Hexagonal SrIn2SbP from first principles

SrIn2SbP was modelled from CaIn2AsP (P63mc; itself made from CaGa2P2 by substitution) by replacing As by Sb, then replacing Ca by Sr.

Method
VASP relaxed the cell in PBE, with PBE PAW potentials (P, Sr_sv, In_d, Sb), a 450 eV cutoff, Gaussian smearing of 0.1 eV. That geometry also served for LAK (VASP). A copy was also relaxed with the machine-learned potential MACE-MPA-0.

Computing times, on virtual CPUs of a shared server
Method | k-points | One run
PBE (VASP) | 8×8×2 | 4.9 min on 1 CPU
LAK (VASP) | 8×8×2 | 25 min on 2 CPUs
MACE-MPA-0 | n/a | under 1 s on 1 CPU
One run is the wall time to compute the 10-atom cell from scratch, at fixed geometry with those k-points, plus any analysis of its bands, orbitals and charges, which differs between methods.

The formation energy's elemental references include orthorhombic P.

Structure
The crystal is hexagonal (P63mc). Its primitive cell in POSCAR format:
SrIn2SbP
1.0
4.3841 0 0
-2.1921 3.7967 0
0 0 18.6291
P Sr Sb In
2 2 2 4
Direct
0.6667 0.3333 0.3911
0.3333 0.6667 0.8911
0 0 0.9884
0 0 0.4884
0.3333 0.6667 0.6097
0.6667 0.3333 0.1097
0.6667 0.3333 0.8314
0.3333 0.6667 0.1794
0.3333 0.6667 0.3314
0.6667 0.3333 0.6794

Sr has 3 P at 3.11 and 3 Sb at 3.39 Å.

Properties
Property | PBE | MACE-MPA-0 | LAK
Band gap (eV) | n/a | n/a | 0.44
Formation energy (eV/atom) | −0.505 | −0.501 | n/a
Volume per atom (Å³) | 31.01 | 30.97 | n/a
Bulk modulus (GPa) | 39 | 39 | n/a
Shear modulus (GPa) | 24 | 20 | n/a
Debye temperature from elasticity (K) | 231 | 208 | n/a
Highest TO phonon at Γ (cm⁻¹) | 231 | 201 | n/a

Stability
At 0 K, PBE finds no imaginary vibration at the zone centre.